Relaxed structures: CdZnO2

One point defect at a time was put into CdZnO2: O vacancy (next to 4 Cd); Cd-on-Zn antisite. The perfect cell has 32 atoms. Its lattice was held, and the atoms relaxed.

CdZnO2 (P-4m2), relaxed in vdW-DF-C09 (SIESTA):
{"group": "P-4m2", "cell": {"a": 3.385, "c": 9.689}, "sites": [["Cd", "2g", 0, 0.5, 0.3576], ["O", "1a", 0, 0, 0], ["O", "1d", 0, 0, 0.5], ["O", "2f", 0.5, 0.5, 0.2145], ["Zn", "2g", 0, 0.5, 0.8929]]}

A neutral O vacancy (next to 4 Cd) in CdZnO2 (P-4m2), 32-atom cell, relaxed in r2SCAN (VASP):
{"group": "I-4m2", "cell": {"a": 6.785, "c": 19.467}, "sites": [["Cd", "8i", 0, 0.2223, 0.9376], ["Cd", "8i", 0, 0.2509, 0.4285], ["O", "2b", 0, 0, 0.5], ["O", "2c", 0, 0.5, 0.25], ["O", "2d", 0, 0.5, 0.75], ["O", "4e", 0, 0, 0.255], ["O", "4f", 0, 0.5, 0.5027], ["O", "16j", 0.241, 0.2455, 0.8601], ["Zn", "8i", 0, 0.2449, 0.1976], ["Zn", "8i", 0, 0.2565, 0.6924]]}

A neutral O vacancy (next to 4 Cd) in CdZnO2 (P-4m2), 32-atom cell, relaxed in PBEsol (VASP):
{"group": "I-4m2", "cell": {"a": 6.751, "c": 19.514}, "sites": [["Cd", "8i", 0, 0.2215, 0.9382], ["Cd", "8i", 0, 0.251, 0.4289], ["O", "2b", 0, 0, 0.5], ["O", "2c", 0, 0.5, 0.25], ["O", "2d", 0, 0.5, 0.75], ["O", "4e", 0, 0, 0.2546], ["O", "4f", 0, 0.5, 0.5028], ["O", "16j", 0.2408, 0.2457, 0.8609], ["Zn", "8i", 0, 0.2453, 0.1968], ["Zn", "8i", 0, 0.2562, 0.6923]]}

A neutral O vacancy (next to 4 Cd) in CdZnO2 (P-4m2), 32-atom cell, relaxed in vdW-DF-C09 (SIESTA):
{"group": "I-4m2", "cell": {"a": 6.77, "c": 19.377}, "sites": [["Cd", "8i", 0, 0.2489, 0.1786], ["Cd", "8i", 0, 0.2794, 0.6887], ["O", "2a", 0, 0, 0], ["O", "2b", 0, 0, 0.5], ["O", "2c", 0, 0.5, 0.25], ["O", "4e", 0, 0, 0.2528], ["O", "4f", 0, 0.5, 0.0054], ["O", "16j", 0.24, 0.255, 0.611], ["Zn", "8i", 0, 0.2428, 0.4418], ["Zn", "8i", 0, 0.2552, 0.9472]]}

A neutral Cd-on-Zn antisite in CdZnO2 (P-4m2), 32-atom cell, relaxed in r2SCAN (VASP):
32
Lattice="0 6.7845 0 -6.7845 0 0 3.3923 3.3923 9.7334" pbc="T T T"
O -3.392 0.129 0.14
O -3.392 3.263 0.14
Zn -5.124 3.357 1.078
Zn -1.661 3.357 1.078
Zn -5.124 6.82 1.078
Zn -1.661 6.82 1.078
O -5.118 5.088 2.047
O -1.666 5.088 2.047
O -5.143 1.696 2.146
O -1.641 1.696 2.146
Cd -3.392 5.088 3.387
Cd -3.392 1.696 3.454
Cd 0 5.088 3.47
Cd 0 1.696 3.581
O -3.392 3.423 4.795
O -3.392 6.754 4.795
O 0 3.432 4.895
O 0 6.745 4.895
Cd -1.735 3.434 6.217
Cd 1.735 3.434 6.217
Cd -1.735 6.742 6.217
Cd 1.735 6.742 6.217
O -1.835 8.481 7.519
O 1.835 8.481 7.519
O -1.694 5.088 7.663
O 1.694 5.088 7.663
Zn -3.392 5.088 8.695
Zn 0 5.088 8.698
Zn -3.392 8.481 8.708
Cd 0 8.481 8.692
O -3.392 3.397 9.73
O -3.392 6.78 9.73

A neutral Cd-on-Zn antisite in CdZnO2 (P-4m2), 32-atom cell, relaxed in PBEsol (VASP):
32
Lattice="0 6.7506 0 -6.7506 0 0 3.3753 3.3753 9.757" pbc="T T T"
O -3.375 0.127 0.135
O -3.375 3.249 0.135
Zn -5.097 3.341 1.089
Zn -1.653 3.341 1.089
Zn -5.097 6.785 1.089
Zn -1.653 6.785 1.089
O -5.091 5.063 2.066
O -1.659 5.063 2.066
O -5.115 1.688 2.161
O -1.636 1.688 2.161
Cd -3.375 5.063 3.407
Cd -3.375 1.688 3.473
Cd 0 5.063 3.485
Cd 0 1.688 3.594
O -3.375 3.406 4.81
O -3.375 6.72 4.81
O 0 3.414 4.905
O 0 6.712 4.905
Cd -1.725 3.417 6.226
Cd 1.725 3.417 6.226
Cd -1.725 6.709 6.226
Cd 1.725 6.709 6.226
O -1.823 8.438 7.529
O 1.823 8.438 7.529
O -1.686 5.063 7.671
O 1.686 5.063 7.671
Zn -3.375 5.063 8.706
Zn 0 5.063 8.708
Zn -3.375 8.438 8.72
Cd 0 8.438 8.703
O -3.375 3.38 9.754
O -3.375 6.746 9.754

A neutral Cd-on-Zn antisite in CdZnO2 (P-4m2), 32-atom cell, relaxed in vdW-DF-C09 (SIESTA):
32
Lattice="0 6.77 0 -6.77 0 0 3.385 3.385 9.6887" pbc="T T T"
O -3.385 0.126 0.139
O -3.385 3.259 0.139
Zn -5.116 3.347 1.078
Zn -1.654 3.347 1.078
Zn -5.116 6.808 1.078
Zn -1.654 6.808 1.078
O -5.107 5.078 2.043
O -1.663 5.078 2.043
O -5.134 1.693 2.15
O -1.636 1.693 2.15
Cd -3.385 1.693 3.443
Cd -3.385 5.078 3.374
Cd 0 5.078 3.455
Cd 0 1.693 3.579
O -3.385 3.416 4.772
O -3.385 6.739 4.772
O 0 3.429 4.874
O 0 6.726 4.874
Cd -1.731 3.424 6.184
Cd 1.731 3.424 6.184
Cd -1.731 6.731 6.184
Cd 1.731 6.731 6.184
O -1.825 8.463 7.481
O 1.825 8.463 7.481
O -1.688 5.078 7.615
O 1.688 5.078 7.615
Zn -3.385 5.078 8.637
Zn 0 5.078 8.652
Zn -3.385 8.463 8.668
Cd 0 8.463 8.652
O -3.385 3.394 9.681
O -3.385 6.761 9.681
